Relaxed structures: FeNiB2

Films of FeNiB2 with (010) faces were cut to different thicknesses. Each has the bulk's composition, and bare surfaces. Indices refer to the conventional cell of the ordered crystal (Pmc21). The in-plane lattice was held at the bulk's, and all atoms relaxed.

FeNiB2 (Pmc21), relaxed in PBE (VASP):
{"group": "Pmc2_1", "cell": {"a": 3.052, "b": 3.936, "c": 5.261}, "sites": [["B", "2a", 0, 0.3769, 0.5326], ["B", "2b", 0.5, 0.1327, 0.4696], ["Fe", "2b", 0.5, 0.3786, 0.8225], ["Ni", "2a", 0, 0.1259, 0.1753]]}

The (010) surface of FeNiB2 (Pmc21), 3.9 Å film, relaxed in PBE (VASP) (doubtful):
8
Lattice="5.2614 0 0 0 3.0515 0 0 0 15.9452" pbc="T T F"
B 2.951 1.526 6.65
Ni 4.286 0 6.701
B 2.264 0 7.019
Fe 1.022 1.526 7.382
Fe 3.653 1.526 8.563
B 4.894 0 8.926
Ni 1.655 0 9.244
B 0.321 1.526 9.296

The (010) surface of FeNiB2 (Pmc21), 7.9 Å film, relaxed in PBE (VASP) (doubtful):
16
Lattice="5.2614 0 0 0 3.0515 0 0 0 19.8814" pbc="T T F"
Ni 4.194 0 6.616
B 2.821 1.526 6.65
B 2.246 0 7.12
Fe 0.931 1.526 7.475
B 5.085 0 8.485
Fe 3.713 1.526 8.526
Ni 1.771 0 9.387
B 0.285 1.526 9.438
B 2.916 1.526 10.443
Ni 4.401 0 10.495
B 2.455 0 11.396
Fe 1.082 1.526 11.356
Fe 3.561 1.526 12.406
B 4.877 0 12.762
B 0.191 1.526 13.231
Ni 1.563 0 13.265

The (010) surface of FeNiB2 (Pmc21), 11.8 Å film, relaxed in PBE (VASP) (doubtful):
24
Lattice="5.2614 0 0 0 3.0515 0 0 0 23.8175" pbc="T T F"
Ni 4.174 0 6.611
B 2.797 1.526 6.653
B 2.238 0 7.15
Fe 0.907 1.526 7.477
B 5.066 0 8.463
Fe 3.669 1.526 8.522
Ni 1.746 0 9.411
B 0.252 1.526 9.429
Ni 4.387 0 10.457
B 2.841 1.526 10.451
B 2.5 0 11.405
Fe 0.992 1.526 11.427
B 5.13 0 12.412
Fe 3.623 1.526 12.391
Ni 1.756 0 13.36
B 0.211 1.526 13.367
Ni 4.376 0 14.407
B 2.883 1.526 14.388
Fe 1.039 1.526 15.296
B 2.435 0 15.354
Fe 3.537 1.526 16.34
B 4.869 0 16.667
Ni 1.543 0 17.206
B 0.166 1.526 17.165
